Relaxed structures: LaIrSn3

Films of LaIrSn3 with (100) faces were cut to different thicknesses. Each has the bulk's composition, and bare surfaces. Indices refer to the conventional cell of the ordered crystal (I4mm). The in-plane lattice was held at the bulk's, and all atoms relaxed.

LaIrSn3 (I4mm), relaxed in r2SCAN+SOC:
{"group": "I4mm", "cell": {"a": 4.8, "c": 10.96}, "sites": [["Ir", "2a", 0, 0, 0.6691], ["La", "2a", 0, 0, 0.9994], ["Sn", "2a", 0, 0, 0.4371], ["Sn", "4b", 0, 0.5, 0.2633]]}

The (100) surface of LaIrSn3 (I4mm), 4.8 Å film, relaxed in r2SCAN:
10
Lattice="4.7974 0 0 0 10.9755 0 0 0 15.3795" pbc="T T F"
Sn 0 2.453 5.742
Sn 2.399 0.625 6.138
Sn 0 8.168 6.744
La 2.399 5.453 6.889
Ir 2.399 9.289 7.359
Ir 0 3.801 8.021
La 0 10.94 8.49
Sn 2.399 2.681 8.635
Sn 0 6.113 9.242
Sn 2.399 7.941 9.637

The (100) surface of LaIrSn3 (I4mm), 4.8 Å film, relaxed in PBEsol:
10
Lattice="4.7576 0 0 0 10.901 0 0 0 15.3795" pbc="T T F"
Sn 0 2.447 5.714
Sn 2.379 0.627 6.137
Sn 0 8.076 6.799
La 2.379 5.434 6.939
Ir 2.379 9.228 7.388
Ir 0 3.777 7.991
La 0 10.884 8.441
Sn 2.379 2.626 8.581
Sn 0 6.077 9.242
Sn 2.379 7.897 9.666

The (100) surface of LaIrSn3 (I4mm), 4.8 Å film, relaxed in r2SCAN+SOC:
10
Lattice="4.7999 0 0 0 10.9598 0 0 0 15.3795" pbc="T T F"
Sn 0 2.446 5.741
Sn 2.4 0.607 6.119
Sn 0 8.163 6.76
La 2.4 5.459 6.885
Ir 2.4 9.276 7.364
Ir 0 3.796 8.015
La 0 10.939 8.494
Sn 2.4 2.683 8.62
Sn 0 6.087 9.261
Sn 2.4 7.926 9.638

The (100) surface of LaIrSn3 (I4mm), 7.1 Å film, relaxed in r2SCAN:
15
Lattice="4.7974 0 0 0 10.9755 0 0 0 17.7589" pbc="T T F"
Sn 2.399 0.769 6.297
Sn 0 8.182 6.286
Sn 0 2.678 6.357
Ir 2.399 9.202 6.673
La 2.399 5.388 6.793
Sn 2.399 2.435 8.879
Ir 0 3.566 8.879
Sn 0 6.148 8.879
Sn 2.399 7.979 8.879
La 0 10.885 8.879
La 2.399 5.388 10.966
Ir 2.399 9.202 11.086
Sn 0 2.678 11.401
Sn 2.399 0.769 11.462
Sn 0 8.182 11.473

The (100) surface of LaIrSn3 (I4mm), 7.1 Å film, relaxed in PBEsol:
15
Lattice="4.7576 0 0 0 10.901 0 0 0 17.7589" pbc="T T F"
Sn 2.379 0.783 6.308
Sn 0 8.103 6.319
Sn 0 2.68 6.367
Ir 2.379 9.151 6.681
La 2.379 5.312 6.838
Sn 2.379 2.408 8.879
Ir 0 3.557 8.879
Sn 0 6.129 8.879
Sn 2.379 7.92 8.879
La 0 10.811 8.879
La 2.379 5.312 10.921
Ir 2.379 9.151 11.078
Sn 0 2.68 11.392
Sn 0 8.103 11.44
Sn 2.379 0.783 11.451

The (100) surface of LaIrSn3 (I4mm), 7.1 Å film, relaxed in r2SCAN+SOC:
15
Lattice="4.7999 0 0 0 10.9598 0 0 0 17.7589" pbc="T T F"
Sn 2.4 0.761 6.299
Sn 0 8.172 6.272
Sn 0 2.674 6.357
Ir 2.4 9.18 6.665
La 2.4 5.399 6.79
Sn 2.4 2.432 8.879
Ir 0 3.556 8.879
Sn 0 6.138 8.879
Sn 2.4 7.975 8.879
La 0 10.858 8.879
La 2.4 5.399 10.969
Ir 2.4 9.18 11.094
Sn 0 2.674 11.402
Sn 2.4 0.761 11.46
Sn 0 8.172 11.487

The (100) surface of LaIrSn3 (I4mm), 9.5 Å film, relaxed in r2SCAN:
20
Lattice="4.7974 0 0 0 10.9755 0 0 0 20.1384" pbc="T T F"
Sn 0 2.658 6.118
Sn 2.399 0.694 6.165
Sn 0 8.147 6.414
La 2.399 5.596 6.897
Ir 2.399 9.198 6.868
Sn 2.399 2.507 8.606
Ir 0 3.6 8.629
La 0 10.873 8.661
Sn 0 6.139 9.059
Sn 2.399 8.05 9.136
Sn 0 2.562 11.002
Sn 2.399 0.652 11.079
La 2.399 5.386 11.478
Sn 0 7.995 11.533
Ir 2.399 9.088 11.51
La 0 0.108 13.241
Ir 0 3.711 13.27
Sn 2.399 2.659 13.724
Sn 0 6.182 13.974
Sn 2.399 8.146 14.021

The (100) surface of LaIrSn3 (I4mm), 9.5 Å film, relaxed in PBEsol:
20
Lattice="4.7576 0 0 0 10.901 0 0 0 20.1384" pbc="T T F"
Sn 0 2.65 6.102
Sn 2.379 0.693 6.163
Sn 0 8.057 6.487
Ir 2.379 9.143 6.908
La 2.379 5.533 6.971
Sn 2.379 2.479 8.586
Ir 0 3.597 8.597
La 0 10.803 8.649
Sn 0 6.115 9.106
Sn 2.379 8.002 9.176
Sn 2.379 0.665 11.033
Sn 0 2.552 10.963
La 2.379 5.353 11.489
Ir 2.379 9.048 11.541
Sn 0 7.929 11.552
La 0 0.083 13.168
Ir 0 3.693 13.231
Sn 2.379 2.607 13.651
Sn 0 6.143 13.975
Sn 2.379 8.1 14.036

The (100) surface of LaIrSn3 (I4mm), 9.5 Å film, relaxed in r2SCAN+SOC:
20
Lattice="4.7999 0 0 0 10.9598 0 0 0 20.1384" pbc="T T F"
Sn 0 2.653 6.112
Sn 2.4 0.688 6.154
Sn 0 8.142 6.409
La 2.4 5.59 6.902
Ir 2.4 9.178 6.86
Sn 2.4 2.499 8.601
Ir 0 3.592 8.624
La 0 10.865 8.658
Sn 0 6.131 9.061
Sn 2.4 8.042 9.136
Sn 0 2.562 11.002
Sn 2.4 0.651 11.077
La 2.4 5.385 11.48
Sn 0 7.979 11.538
Ir 2.4 9.072 11.515
La 0 0.11 13.236
Ir 0 3.699 13.279
Sn 2.4 2.662 13.729
Sn 0 6.168 13.985
Sn 2.4 8.133 14.026

The (100) surface of LaIrSn3 (I4mm), 11.9 Å film, relaxed in r2SCAN:
25
Lattice="4.7974 0 0 0 10.9755 0 0 0 22.5178" pbc="T T F"
Sn 2.399 0.767 6.25
Sn 0 2.731 6.301
Sn 0 8.202 6.295
Ir 2.399 9.226 6.705
La 2.399 5.523 6.795
Sn 2.399 2.511 8.765
La 0 10.894 8.796
Ir 0 3.574 8.867
Sn 0 6.141 8.871
Sn 2.399 8.024 8.92
Sn 2.399 0.651 11.259
Sn 0 2.546 11.259
La 2.399 5.37 11.259
Sn 0 8.065 11.259
Ir 2.399 9.094 11.259
Sn 0 6.141 13.647
Sn 2.399 8.024 13.598
Ir 0 3.574 13.651
La 0 10.894 13.722
Sn 2.399 2.511 13.753
La 2.399 5.523 15.723
Ir 2.399 9.226 15.813
Sn 0 2.731 16.217
Sn 0 8.202 16.223
Sn 2.399 0.767 16.268

The (100) surface of LaIrSn3 (I4mm), 11.9 Å film, relaxed in PBEsol:
25
Lattice="4.7576 0 0 0 10.901 0 0 0 22.5178" pbc="T T F"
Sn 2.379 0.77 6.281
Sn 0 2.725 6.33
Sn 0 8.111 6.35
Ir 2.379 9.163 6.726
La 2.379 5.444 6.864
Sn 2.379 2.485 8.784
La 0 10.819 8.824
Ir 0 3.565 8.878
Sn 0 6.119 8.899
Sn 2.379 7.968 8.938
Sn 2.379 0.672 11.259
Sn 0 2.542 11.259
La 2.379 5.332 11.259
Sn 0 8.021 11.259
Ir 2.379 9.054 11.259
Ir 0 3.565 13.64
Sn 0 6.119 13.619
Sn 2.379 7.968 13.58
Sn 2.379 2.485 13.734
La 0 10.819 13.694
La 2.379 5.444 15.654
Ir 2.379 9.163 15.792
Sn 2.379 0.77 16.237
Sn 0 2.725 16.188
Sn 0 8.111 16.168

The (100) surface of LaIrSn3 (I4mm), 11.9 Å film, relaxed in r2SCAN+SOC:
25
Lattice="4.7999 0 0 0 10.9598 0 0 0 22.5178" pbc="T T F"
Sn 2.4 0.763 6.237
Sn 0 2.721 6.294
Sn 0 8.195 6.282
Ir 2.4 9.207 6.695
La 2.4 5.51 6.8
Sn 2.4 2.502 8.761
La 0 10.886 8.792
Ir 0 3.567 8.86
Sn 0 6.133 8.875
Sn 2.4 8.018 8.918
Sn 2.4 0.655 11.259
Sn 0 2.547 11.259
La 2.4 5.364 11.259
Sn 0 8.059 11.259
Ir 2.4 9.083 11.259
Sn 0 6.133 13.643
Sn 2.4 8.018 13.6
Ir 0 3.567 13.658
La 0 10.886 13.726
Sn 2.4 2.502 13.757
La 2.4 5.51 15.718
Ir 2.4 9.207 15.823
Sn 0 2.721 16.223
Sn 0 8.195 16.236
Sn 2.4 0.763 16.281
